CuInSSe (R3m)

The starting structure is that of CdS (F-43m), with Cd replaced by equal parts of Cu and In and half of the S replaced by Se in one ordered arrangement.

Method
PBE: plane-wave DFT (Quantum ESPRESSO), gave the structure
HSE06: hybrid DFT (VASP), at the PBE geometry
PET-MAD-S 1.6: machine-learned potential, relaxed for itself

Computing times, on virtual CPUs of a shared server
Method | k-points | One run
PBE (Quantum ESPRESSO) | 8×8×8 | 7.1 min on 8 CPUs
HSE06 (VASP) | 5×5×5 | not given
PET-MAD-S 1.6 | n/a | under 1 s on 1 CPU
One run is the wall time to compute the 4-atom cell from scratch, at fixed geometry with those k-points, plus any analysis of its bands, orbitals and charges, which differs between methods.

The formation energy's elemental references include the S8 molecule.

Properties
Property | Method and value
Band gap (eV) | PBE gives 0.00, HSE06 gives 0.32
Formation energy (eV/atom) | PBE gives −0.409, PET-MAD-S 1.6 gives −0.555
Volume per atom (Å³) | PBE gives 23.41, PET-MAD-S 1.6 gives 22.67
Bulk modulus (GPa) | PET-MAD-S 1.6 gives 56
Highest TO phonon at Γ (cm⁻¹) | PET-MAD-S 1.6 gives 347

It has no band gap in PBE.

Experiment
A sample of this composition has been made, with a cell that fits I-42d (Valencia-Gálvez et al., 2016).

Stability
At 0 K, PBE in the program GPAW finds no imaginary vibration at the zone centre.

Structure
The crystal is trigonal (R3m). Its primitive cell in JSON:
{"lattice_angstrom": [[2.0085, 3.4789, 0.0], [-4.0171, 0.0, 0.0], [0.0, -2.3193, 6.7018]], "species": ["S", "Cu", "Se", "In"], "fractional": [[0.7285, 0.8643, 0.5928], [0.0325, 0.5162, 0.5487], [0.768, 0.384, 0.1521], [0.9709, 0.9855, 0.9564]]}

In has 1 S at 2.44 and 3 Se at 2.66 Å; Cu has 3 S at 2.34 and 1 Se at 2.66 Å.